Relaxed structures: TaWC

One point defect at a time was put into TaWC: C vacancy; Ta vacancy. The perfect cell has 27 atoms. Its lattice was held, and the atoms relaxed.

A neutral C vacancy in TaWC (P3m1), 27-atom cell, relaxed in PBE (VASP):
{"group": "R3m", "cell": {"a": 9.303, "c": 14.344}, "sites": [["C", "3a", 0, 0, 0.3327], ["C", "3a", 0, 0, 0.6639], ["C", "18c", 0.0005, 0.3323, 0.9983], ["Ta", "9b", 0.2209, 0.1104, 0.0863], ["Ta", "9b", 0.2211, 0.4422, 0.085], ["Ta", "9b", 0.2216, 0.1108, 0.7512], ["W", "9b", 0.1074, 0.5537, 0.5814], ["W", "9b", 0.1079, 0.5539, 0.2504], ["W", "9b", 0.1107, 0.2213, 0.2509]]}

A neutral Ta vacancy in TaWC (P3m1), 27-atom cell, relaxed in PBE (VASP):
{"group": "R3m", "cell": {"a": 9.303, "c": 14.344}, "sites": [["C", "9b", 0.1082, 0.5541, 0.5542], ["C", "9b", 0.11, 0.555, 0.8884], ["C", "9b", 0.1103, 0.5552, 0.2202], ["Ta", "3a", 0, 0, 0.3071], ["Ta", "3a", 0, 0, 0.6408], ["Ta", "18c", 0.0014, 0.3304, 0.9732], ["W", "9b", 0.2148, 0.1074, 0.8083], ["W", "9b", 0.2199, 0.1099, 0.1374], ["W", "9b", 0.2214, 0.4428, 0.1378]]}
